Relaxed structures: MoP2

In MoP2, one Mo atom in 12 was replaced by Gd or Er. All runs used one cell of 36 atoms, in which the atoms and the lattice relaxed.

MoP2 (Cmc21), relaxed in PBEsol:
{"group": "Cmc2_1", "cell": {"a": 3.124, "b": 11.141, "c": 4.951}, "sites": [["Mo", "4a", 0, 0.4068, 0.5014], ["P", "4a", 0, 0.07, 0.6192], ["P", "4a", 0, 0.2032, 0.3016]]}

Gd substituting for Mo in MoP2 (Cmc21), 1 in 12, spin-polarized, relaxed in PBEsol:
36
Lattice="4.7575 -5.6257 -4.9862 -4.7575 5.6123 -4.9712 4.7575 5.6257 4.9862" pbc="T T T"
P 1.425 -0.921 -8.14
Mo -0.054 1.026 -7.475
P 0.017 3.33 -6.48
P 3.172 3.379 -6.455
P 1.503 0.755 -5.545
Mo -1.586 4.53 -5
Mo 1.612 4.577 -4.999
Mo 4.731 4.577 -4.999
Mo 3.172 -1.03 -4.939
P 3.172 -3.321 -4.008
P -1.586 2.251 -3.991
P 1.588 2.261 -3.99
P 4.756 2.261 -3.99
P 0.161 4.704 -3.154
P 1.581 -0.772 -3.061
P 4.762 -0.772 -3.061
P 3.172 4.818 -3.079
Gd -1.586 6.567 -2.604
Mo -0.002 1.062 -2.473
Mo 3.172 1.053 -2.483
Mo 6.346 1.062 -2.473
Mo 1.64 6.652 -2.489
P 3.172 3.341 -1.477
P -0.005 3.362 -1.47
P 6.348 3.362 -1.47
P 1.569 8.956 -1.494
P 1.633 0.787 -0.552
P 4.71 0.787 -0.552
P 7.929 0.818 -0.595
P 0.083 6.381 -0.559
P 3.172 6.403 -0.588
Mo 1.584 4.589 0.019
Mo 4.759 4.589 0.019
P 1.43 2.354 0.952
P 4.914 2.354 0.952
P 3.172 4.878 1.933
